Relaxed structures: LiCoAs

Films of LiCoAs with (001) faces were cut to different thicknesses. Each has the bulk's composition, and bare surfaces. Indices refer to the conventional cell of the ordered crystal (P4/nmm). The in-plane lattice was held at the bulk's, and all atoms relaxed.

The (001) surface of LiCoAs (P4/nmm), 6.1 Å film, relaxed in PBEsol (VASP):
6
Lattice="3.6915 0 0 0 3.6915 0 0 0 17.0162" pbc="T T F"
Li 0 1.846 6.565
As 1.846 0 7.098
Co 0 0 8.508
Co 1.846 1.846 8.508
As 0 1.846 9.918
Li 1.846 0 10.451
